Crystal record: Er6Ni16Al7 (Fm-3m)

The starting structure is that of Ho6Cu16Al7 (Fm-3m), with Ho replaced by Er, and Cu replaced by Ni.

Method
VASP relaxed the atoms and the lattice in PBE, with PBE PAW potentials (Al, Ni_pv, Er_3), a 520 eV cutoff, Gaussian smearing of 0.1 eV and 4×4×4 k-points along the computed cell's own vectors. The spins are collinear and spin–orbit coupling is left out, so no moment has an orbital part. An atom's moment is the part within a sphere round it, so the atoms' moments needn't add up to the cell's.

Computing times, on virtual CPUs of a shared Intel Xeon server
Method | k-points | Work | Runs | Total CPU time
PBE (VASP) | 4×4×4 | 1 cell of 29 atoms, relaxed | 2 | 2.2 h
A total includes any relaxation, mostly from another method's geometry, and further runs for band edges, spin states, other properties or references, whose cells and meshes can differ.

The 4f electrons of Er are frozen in the core, as in Er³⁺, so no computed moment includes theirs. By Hund's rules the free ion has 9 μB, from spin and orbit together, and a crystal's field can lower that. The PBE formation energy is against the pure elements, each relaxed by the same method, and has no fitted corrections. In a test on known compounds, such values lay typically 0.05 eV per atom from measured enthalpies, and over 0.18 in one case of ten. It doesn't show whether the crystal is stable against other compounds.

Structure
The crystal is cubic (Fm-3m). Its 29-atom cell in extended XYZ format, in Å:
29
Lattice="0 5.9768 5.9768 5.9768 0 5.9768 5.9768 5.9768 0" pbc="T T T"
Al 0 0 0
Al 2.988 2.988 0
Al 2.988 5.977 2.988
Al 5.977 2.988 2.988
Al 2.988 2.988 5.977
Al 2.988 0 2.988
Al 0 2.988 2.988
Ni 7.454 7.454 10.476
Ni 7.454 10.476 7.454
Ni 10.476 7.454 7.454
Ni 10.476 10.476 10.476
Ni 4.499 4.499 1.478
Ni 4.499 1.478 4.499
Ni 1.478 4.499 4.499
Ni 1.478 1.478 1.478
Ni 9.886 9.886 8.044
Ni 9.886 8.044 9.886
Ni 8.044 9.886 9.886
Ni 8.044 8.044 8.044
Ni 2.067 2.067 3.909
Ni 2.067 3.909 2.067
Ni 3.909 2.067 2.067
Ni 3.909 3.909 3.909
Er 5.977 5.977 8.54
Er 5.977 3.413 5.977
Er 3.413 5.977 5.977
Er 5.977 5.977 3.413
Er 5.977 8.54 5.977
Er 8.54 5.977 5.977

Spin moments in μB, without the 4f electrons of Er, in the same order of atoms:
PBE: 0.00 0.00 0.00 0.00 0.00 0.00 0.00 0.00 0.00 0.00 0.00 0.00 0.00 0.00 0.00 0.00 0.00 0.00 0.00 0.00 0.00 0.00 0.00 0.01 0.01 0.01 0.01 0.01 0.01

Results
Property | Method and value
Net spin moment of the 29-atom cell, without the 4f electrons of Er | PBE gives 0.13 μB
Formation energy | PBE gives −0.587 eV/atom
Volume | PBE gives 14.72 Å³ per atom

In PBE the state given has no atom with a moment of 0.1 μB or more, and no gap or one of under 0.1 eV. Its spins started with sizes of 1.5 μB on Ni. The crystal was relaxed from a start with parallel spins. No antiparallel start was tried, and one might keep its moments. The relaxation kept the symmetry of the atoms and their starting spins. Any distortions of under 0.02 Å were then averaged out.